Orthorhombic TaNbMo2As4 from first principles

This crystal was built from TaNbMo2P4 (Imm2; itself made from MoP by substitution) by replacing P by As.

The geometry is from PBE (GPAW, 850 eV cutoff) under symmetry constraints. Values from the machine-learned potential SevenNet-0 follow a separate relaxation.

Computing times, on virtual CPUs of a shared server
Method | k-points | One run
PBE (GPAW) | 11×11×11 | 13 min on 8 CPUs
r2SCAN (VASP) | 11×11×11 | not given
SevenNet-0 | n/a | under 1 s on 1 CPU
One run is the wall time to compute the 8-atom cell from scratch, at fixed geometry with those k-points, plus any analysis of its bands, orbitals and charges, which differs between methods.

The density of states is a broadened average over interpolated bands, and can be 20% or more from the value at the Fermi level itself.

The crystal is orthorhombic (Imm2). Its primitive cell in POSCAR format:
TaNbMo2As4
1.0
0 0 3.3864
-5.8655 0 0
-2.9328 -6.847 -1.6932
As Nb Mo Ta
4 1 2 1
Direct
0.8719 0.461 0.7437
0.3718 0.9619 0.7435
0.6282 0.7055 0.2565
0.1281 0.2048 0.2563
0 0.9993 0
0.25 0.7499 0.5001
0.75 0.25 0.4999
0.5 0.5009 0

At 0 K, SevenNet-0 finds it unstable, with imaginary vibration at the zone centre (down to 60i cm⁻¹).

Formation energy (eV/atom): PBE gives −0.399, SevenNet-0 gives −0.378
Volume per atom (Å³): PBE gives 17.00, SevenNet-0 gives 16.97
Density of states at E_F (states/eV per atom): PBE gives 0.58

It has no band gap in PBE, and the states at the Fermi level are mainly Mo d and Nb d.